Relaxed structures: Sn4As3

Films of Sn4As3 with (10-11) faces were cut to different thicknesses. Each has the bulk's composition, and bare surfaces. The in-plane lattice was held at the bulk's, and all atoms relaxed.

Sn4As3 (R-3m), relaxed in PBEsol (VASP):
{"group": "R-3m", "cell": {"a": 4.082, "c": 35.897}, "sites": [["As", "3b", 0, 0, 0.5], ["As", "6c", 0, 0, 0.0707], ["Sn", "6c", 0, 0, 0.2115], ["Sn", "6c", 0, 0, 0.3639]]}

Sn4As3 (R-3m), relaxed in PBE (CP2K):
{"group": "R-3m", "cell": {"a": 4.173, "c": 37.148}, "sites": [["As", "3b", 0, 0, 0.5], ["As", "6c", 0, 0, 0.0703], ["Sn", "6c", 0, 0, 0.2107], ["Sn", "6c", 0, 0, 0.3651]]}

The (10-11) surface of Sn4As3 (R-3m), 3.5 Å film, relaxed in PBEsol (VASP):
7
Lattice="12.1915 -0.0008 0 -0.6833 4.0249 0 0 0 16.0201" pbc="T T F"
Sn 6.987 1.186 6.68
As 2.716 0.461 7.355
Sn 0.732 2.195 7.526
As 5.413 2.989 8.01
Sn 10.093 3.784 8.494
As 8.792 1.493 8.665
Sn 4.521 0.768 9.34

The (10-11) surface of Sn4As3 (R-3m), 3.5 Å film, relaxed in PBE (CP2K):
7
Lattice="12.6156 0.0252 0 -0.6985 4.1144 0 0 0 16.0201" pbc="T T F"
Sn 7.319 1.242 6.76
As 2.791 0.474 7.21
Sn 0.797 2.252 7.437
As 5.607 3.068 8.01
Sn 10.417 3.885 8.583
As 9.122 1.549 8.81
Sn 4.594 0.78 9.261

The (10-11) surface of Sn4As3 (R-3m), 7.0 Å film, relaxed in PBEsol (VASP):
14
Lattice="12.1915 -0.0008 0 -0.6833 4.0249 0 0 0 19.5376" pbc="T T F"
Sn 6.865 1.165 6.798
As 2.561 0.435 7.058
Sn 0.817 2.209 8.083
As 5.204 2.954 8.065
Sn 10.371 3.831 8.431
As 8.798 1.494 8.833
Sn 3.899 0.662 9.371
Sn 6.926 3.246 10.166
As 2.027 2.415 10.705
Sn 0.454 0.077 11.107
As 5.621 0.954 11.472
Sn 10.008 1.699 11.455
As 8.265 3.473 12.48
Sn 3.961 2.743 12.74

The (10-11) surface of Sn4As3 (R-3m), 7.0 Å film, relaxed in PBE (CP2K):
14
Lattice="12.6156 0.0252 0 -0.6985 4.1144 0 0 0 19.5376" pbc="T T F"
Sn 7.195 1.221 6.792
As 2.632 0.447 6.913
Sn 0.856 2.262 7.945
As 5.498 3.05 8.072
Sn 10.713 3.935 8.411
As 9.152 1.554 8.888
Sn 4.023 0.683 9.264
Sn 7.187 3.337 10.274
As 2.058 2.466 10.65
Sn 0.497 0.084 11.126
As 5.712 0.97 11.465
Sn 10.354 1.758 11.593
As 8.578 3.573 12.625
Sn 4.015 2.798 12.745

The (10-11) surface of Sn4As3 (R-3m), 10.6 Å film, relaxed in PBEsol (VASP):
21
Lattice="12.1915 -0.0008 0 -0.6833 4.0249 0 0 0 23.0552" pbc="T T F"
As 2.711 0.46 6.607
Sn 7.665 1.301 7.283
Sn 0.848 2.214 7.455
As 5.637 3.027 8.109
Sn 10.259 3.812 8.382
Sn 4.091 0.695 8.93
As 9.176 1.558 9.633
As 1.84 2.383 9.99
Sn 6.803 3.225 10.563
Sn 0.591 0.1 10.825
As 5.413 0.919 11.528
Sn 10.235 1.737 12.23
Sn 3.339 2.637 12.492
As 8.302 3.48 13.065
As 1.649 0.28 13.422
Sn 6.734 1.143 14.125
Sn -0.117 2.051 14.673
As 4.505 2.835 14.946
Sn 9.294 3.648 15.601
Sn 3.16 0.536 15.772
As 8.114 1.378 16.448

The (10-11) surface of Sn4As3 (R-3m), 10.6 Å film, relaxed in PBE (CP2K):
21
Lattice="12.6156 0.0252 0 -0.6985 4.1144 0 0 0 23.0552" pbc="T T F"
As 2.879 0.489 6.488
Sn 7.801 1.324 7.138
Sn 0.973 2.282 7.299
As 5.827 3.106 8.034
Sn 10.766 3.944 8.471
Sn 4.216 0.716 8.884
As 9.529 1.618 9.461
As 1.894 2.438 9.933
Sn 7 3.305 10.536
Sn 0.731 0.124 10.907
As 5.603 0.951 11.528
Sn 10.475 1.778 12.149
Sn 3.507 2.712 12.519
As 8.613 3.579 13.122
As 1.677 0.285 13.594
Sn 6.99 1.187 14.171
Sn -0.258 2.073 14.585
As 4.68 2.911 15.021
Sn 9.535 3.735 15.756
Sn 3.405 0.578 15.917
As 8.327 1.414 16.567
